Crystal record: Mg2Cd2Se3S (P1)

Mg2Cd2Se3S was built from MgCdS2 (P1) by replacing 75% of the S by Se in an ordered pattern.

How was it computed?
We optimised the atoms and lattice with plane-wave r2SCAN in our DFT code. We then ran the hybrid HSE06 (VASP) on the result. For comparison we relaxed it with PBEsol (our DFT code).

Computing times, on virtual CPUs of a shared AMD EPYC server
Method | k-points | One run
r2SCAN (our DFT code) | 7×4×4 | 2.7 min on 1 CPU
PBEsol (our DFT code) | 7×4×4 | 94 s on 1 CPU
SCAN+rVV10 (VASP) | 7×4×4 | not given
DD-r2SCANH (our DFT code) | 4×2×2 | 83 s on 1 CPU
HSE06 (VASP) | 4×2×2 | not given
One run is the wall time to compute the 8-atom cell from scratch, at fixed geometry with those k-points, plus any analysis of its bands, orbitals and charges, which differs between methods. One run of DD-r2SCANH (our DFT code) leaves out the run for its permittivity.

The formation energy's elemental references include the S8 molecule.

Where are the atoms?
Triclinic, P1 (No. 1), with a = 4.054 Å, b = 6.507 Å, c = 8.119 Å, α = 90.1°, β = 104.3°, γ = 91.6°
Mg (0.022, 0.008, 0.006), (0.445, 0.578, 0.285)
Se (0.040, 0.701, 0.463), (0.504, 0.761, 0.009), (0.818, 0.239, 0.746)
S (0.284, 0.212, 0.265)
Cd (0.324, 0.506, 0.750), (0.870, 0.094, 0.446)

Mg has 1 S at 2.45 to 2.47 and 3 Se at 2.56 to 2.61 Å.

What is known of its stability?
At 0 K, r2SCAN finds no imaginary vibration at the zone centre.

What does the calculation predict?
Property | Method and value
Band gap (eV) | r2SCAN gives 1.95, HSE06 gives 2.37, PBEsol gives 1.36
Formation energy (eV/atom) | r2SCAN gives −1.087, PBEsol gives −0.873
Volume per atom (Å³) | r2SCAN gives 25.93, PBEsol gives 25.49
Mean static permittivity | r2SCAN gives 9.3, PBEsol gives 10.1
Bulk modulus (GPa) | PBEsol gives 48
Harmonic-mean electron mass (m_e) | r2SCAN gives 0.180, PBEsol gives 0.142

In r2SCAN the gap is direct; the valence edge is mainly Se p; the conduction edge is mainly Cd s and Mg s. The hybrid DD-r2SCANH in our DFT code disagrees on the band gap, giving 2.99 eV.